Relaxed structures: ScGe

Biaxial strain was applied to ScGe in the (001) plane. Positive strain is tensile. The atoms and the rest of the lattice relaxed, so that the only stress is the imposed one.

ScGe (Cmcm), relaxed in LDA (GPAW):
{"group": "Cmcm", "cell": {"a": 3.93, "b": 9.896, "c": 3.702}, "sites": [["Ge", "4c", 0, 0.4098, 0.25], ["Sc", "4c", 0, 0.1363, 0.25]]}

ScGe (Cmcm), relaxed in r2SCAN-L (VASP):
{"group": "Cmcm", "cell": {"a": 3.999, "b": 10.067, "c": 3.777}, "sites": [["Ge", "4c", 0, 0.4091, 0.75], ["Sc", "4c", 0, 0.1357, 0.75]]}

ScGe (Cmcm), -0.8% biaxial strain in the (001) plane, relaxed in r2SCAN (our DFT code):
{"group": "Cmcm", "cell": {"a": 3.976, "b": 10.007, "c": 3.787}, "sites": [["Ge", "4c", 0, 0.4103, 0.25], ["Sc", "4c", 0, 0.1365, 0.25]]}

ScGe (Cmcm), -0.8% biaxial strain in the (001) plane, relaxed in PBEsol (our DFT code):
{"group": "Cmcm", "cell": {"a": 3.942, "b": 9.921, "c": 3.756}, "sites": [["Ge", "4c", 0, 0.4103, 0.75], ["Sc", "4c", 0, 0.1365, 0.75]]}

ScGe (Cmcm), -0.8% biaxial strain in the (001) plane, relaxed in LDA (GPAW):
{"group": "Cmcm", "cell": {"a": 3.898, "b": 9.816, "c": 3.721}, "sites": [["Ge", "4c", 0, 0.4098, 0.75], ["Sc", "4c", 0, 0.1363, 0.75]]}

ScGe (Cmcm), -0.8% biaxial strain in the (001) plane, relaxed in HSE06 (our DFT code):
{"group": "Cmcm", "cell": {"a": 3.976, "b": 10.01, "c": 3.779}, "sites": [["Ge", "4c", 0, 0.4104, 0.75], ["Sc", "4c", 0, 0.1367, 0.75]]}

ScGe (Cmcm), +0.8% biaxial strain in the (001) plane, relaxed in r2SCAN (our DFT code):
{"group": "Cmcm", "cell": {"a": 4.04, "b": 10.168, "c": 3.754}, "sites": [["Ge", "4c", 0, 0.4103, 0.25], ["Sc", "4c", 0, 0.1365, 0.25]]}

ScGe (Cmcm), +0.8% biaxial strain in the (001) plane, relaxed in PBEsol (our DFT code):
{"group": "Cmcm", "cell": {"a": 4.005, "b": 10.081, "c": 3.72}, "sites": [["Ge", "4c", 0, 0.4103, 0.75], ["Sc", "4c", 0, 0.1365, 0.75]]}

ScGe (Cmcm), +0.8% biaxial strain in the (001) plane, relaxed in LDA (GPAW):
{"group": "Cmcm", "cell": {"a": 3.961, "b": 9.974, "c": 3.685}, "sites": [["Ge", "4c", 0, 0.4098, 0.75], ["Sc", "4c", 0, 0.1363, 0.75]]}

ScGe (Cmcm), +0.8% biaxial strain in the (001) plane, relaxed in HSE06 (our DFT code):
{"group": "Cmcm", "cell": {"a": 4.04, "b": 10.171, "c": 3.745}, "sites": [["Ge", "4c", 0, 0.4104, 0.25], ["Sc", "4c", 0, 0.1369, 0.25]]}

ScGe (Cmcm), +1.6% biaxial strain in the (001) plane, relaxed in r2SCAN (our DFT code):
{"group": "Cmcm", "cell": {"a": 4.072, "b": 10.249, "c": 3.737}, "sites": [["Ge", "4c", 0, 0.4103, 0.25], ["Sc", "4c", 0, 0.1365, 0.25]]}

ScGe (Cmcm), +1.6% biaxial strain in the (001) plane, relaxed in PBEsol (our DFT code):
{"group": "Cmcm", "cell": {"a": 4.037, "b": 10.161, "c": 3.702}, "sites": [["Ge", "4c", 0, 0.4103, 0.25], ["Sc", "4c", 0, 0.1365, 0.25]]}

ScGe (Cmcm), +1.6% biaxial strain in the (001) plane, relaxed in LDA (GPAW):
{"group": "Cmcm", "cell": {"a": 3.993, "b": 10.053, "c": 3.667}, "sites": [["Ge", "4c", 0, 0.4098, 0.25], ["Sc", "4c", 0, 0.1363, 0.25]]}

ScGe (Cmcm), +1.6% biaxial strain in the (001) plane, relaxed in r2SCAN-L (VASP):
{"group": "Cmcm", "cell": {"a": 4.065, "b": 10.231, "c": 3.738}, "sites": [["Ge", "4c", 0, 0.4093, 0.25], ["Sc", "4c", 0, 0.1359, 0.25]]}

ScGe (Cmcm), +1.6% biaxial strain in the (001) plane, relaxed in HSE06 (our DFT code):
{"group": "Cmcm", "cell": {"a": 4.072, "b": 10.252, "c": 3.727}, "sites": [["Ge", "4c", 0, 0.4105, 0.25], ["Sc", "4c", 0, 0.1369, 0.25]]}

ScGe (Cmcm), +1.6% biaxial strain in the (001) plane, other dimensions held, relaxed in r2SCAN (our DFT code):
{"group": "Cmcm", "cell": {"a": 4.072, "b": 10.249, "c": 3.77}, "sites": [["Ge", "4c", 0, 0.4102, 0.25], ["Sc", "4c", 0, 0.1363, 0.25]]}

ScGe (Cmcm), +1.6% biaxial strain in the (001) plane, other dimensions held, relaxed in PBEsol (our DFT code):
{"group": "Cmcm", "cell": {"a": 4.037, "b": 10.161, "c": 3.738}, "sites": [["Ge", "4c", 0, 0.4103, 0.25], ["Sc", "4c", 0, 0.1363, 0.25]]}

ScGe (Cmcm), +1.6% biaxial strain in the (001) plane, other dimensions held, relaxed in LDA (GPAW):
{"group": "Cmcm", "cell": {"a": 3.993, "b": 10.053, "c": 3.703}, "sites": [["Ge", "4c", 0, 0.4098, 0.25], ["Sc", "4c", 0, 0.1361, 0.25]]}

ScGe (Cmcm), +1.6% biaxial strain in the (001) plane, other dimensions held, relaxed in HSE06 (our DFT code):
{"group": "Cmcm", "cell": {"a": 4.072, "b": 10.252, "c": 3.762}, "sites": [["Ge", "4c", 0, 0.4104, 0.25], ["Sc", "4c", 0, 0.1367, 0.25]]}
